Relaxed structures: MoSeTe

Biaxial strain was applied to MoSeTe in the (0001) plane. Positive strain is tensile. The atoms and the rest of the lattice relaxed, so that the only stress is the imposed one.

MoSeTe (P63mc), -1.6% biaxial strain in the (0001) plane, relaxed in PBE+D3(BJ) (GPAW):
{"group": "P6_3mc", "cell": {"a": 3.326, "c": 13.234}, "sites": [["Mo", "2b", "1/3", "2/3", 0.2435], ["Se", "2b", "1/3", "2/3", 0.6197], ["Te", "2b", "1/3", "2/3", 0.8868]]}

MoSeTe (P63mc), -0.8% biaxial strain in the (0001) plane, relaxed in PBE+D3(BJ) (GPAW):
{"group": "P6_3mc", "cell": {"a": 3.353, "c": 13.187}, "sites": [["Mo", "2b", "1/3", "2/3", 0.2435], ["Se", "2b", "1/3", "2/3", 0.62], ["Te", "2b", "1/3", "2/3", 0.8865]]}

MoSeTe (P63mc), +0.8% biaxial strain in the (0001) plane, relaxed in PBE+D3(BJ) (GPAW):
{"group": "P6_3mc", "cell": {"a": 3.407, "c": 13.097}, "sites": [["Mo", "2b", "1/3", "2/3", 0.2436], ["Se", "2b", "1/3", "2/3", 0.6206], ["Te", "2b", "1/3", "2/3", 0.8858]]}

MoSeTe (P63mc), +1.6% biaxial strain in the (0001) plane, relaxed in PBE+D3(BJ) (GPAW):
{"group": "P6_3mc", "cell": {"a": 3.434, "c": 13.052}, "sites": [["Mo", "2b", "1/3", "2/3", 0.2436], ["Se", "2b", "1/3", "2/3", 0.6209], ["Te", "2b", "1/3", "2/3", 0.8855]]}

MoSeTe (P63mc), +1.6% biaxial strain in the (0001) plane, other dimensions held, relaxed in PBE+D3(BJ) (GPAW):
{"group": "P6_3mc", "cell": {"a": 3.434, "c": 13.142}, "sites": [["Mo", "2b", "1/3", "2/3", 0.2436], ["Se", "2b", "1/3", "2/3", 0.6217], ["Te", "2b", "1/3", "2/3", 0.8847]]}
